Computed properties of Ba4Mg3Li (P4/mmm)

Ba4Mg3Li was derived from Ba4Mg3Zn (P4/mmm) by replacing Zn by Li.

How was it computed?
The geometry is from r2SCAN (our DFT code, 500 eV cutoff) under symmetry constraints. Values from the hybrid HSE06 (our DFT code), PBEsol (our DFT code) and the machine-learned potential PET-OMAD-S follow a separate relaxation.

Computing times, on virtual CPUs of a shared AMD EPYC server
Method | k-points | One run
r2SCAN (our DFT code) | 9×9×2 | 45 s on 1 CPU
PBEsol (our DFT code) | 9×9×2 | 28 s on 1 CPU
r2SCAN+SOC (our DFT code) | 9×9×2 | 48 s on 2 CPUs
rMS-RPBEl (VASP) | 9×9×2 | not given
HSE06 (our DFT code) | 7×7×2 | 43 s on 4 CPUs
PET-OMAD-S | n/a | under 1 s on 1 CPU
One run is the wall time to compute the 8-atom cell from scratch, at fixed geometry with those k-points, plus any analysis of its bands, orbitals and charges, which differs between methods.

HSE06 tends to make a metal's bands too wide and its moments too large, so a GGA is often nearer to measurement. The density of states is a broadened average over interpolated bands, and can be 20% or more from the value at the Fermi level itself.

Where are the atoms?
The crystal is tetragonal (P4/mmm). Its primitive cell in POSCAR format:
Ba4Mg3Li
1.0
-4.4089 0 0
0 -4.4089 0
0 0 17.5243
Mg Li Ba
3 1 4
Direct
0.5 0.5 0
0.5 0.5 0.2473
0.5 0.5 0.7527
0.5 0.5 0.5
0 0 0.1247
0 0 0.8753
0 0 0.37
0 0 0.63

What does the calculation predict?
Formation energy (eV/atom): r2SCAN gives −0.042, HSE06 gives −0.048, PBEsol gives −0.046, PET-OMAD-S gives −0.023
Volume per atom (Å³): r2SCAN gives 42.58, HSE06 gives 42.74, PBEsol gives 39.72, PET-OMAD-S gives 39.56
Bulk modulus (GPa): r2SCAN gives 14, HSE06 gives 14, PBEsol gives 16, PET-OMAD-S gives 14
Density of states at E_F (states/eV per atom): r2SCAN gives 0.95, HSE06 gives 0.91, PBEsol gives 0.98
Shear modulus (GPa): r2SCAN gives 9, HSE06 gives 10, PBEsol gives 9, PET-OMAD-S gives 9
Highest phonon at Γ (cm⁻¹): HSE06 gives 210, PBEsol gives 219, PET-OMAD-S gives 205

It has no band gap in r2SCAN, and the states at the Fermi level are mainly Ba d, Mg p and Ba s. It has none in HSE06 either.

What is known of its stability?
At 0 K, PBEsol finds no imaginary vibration at the zone centre.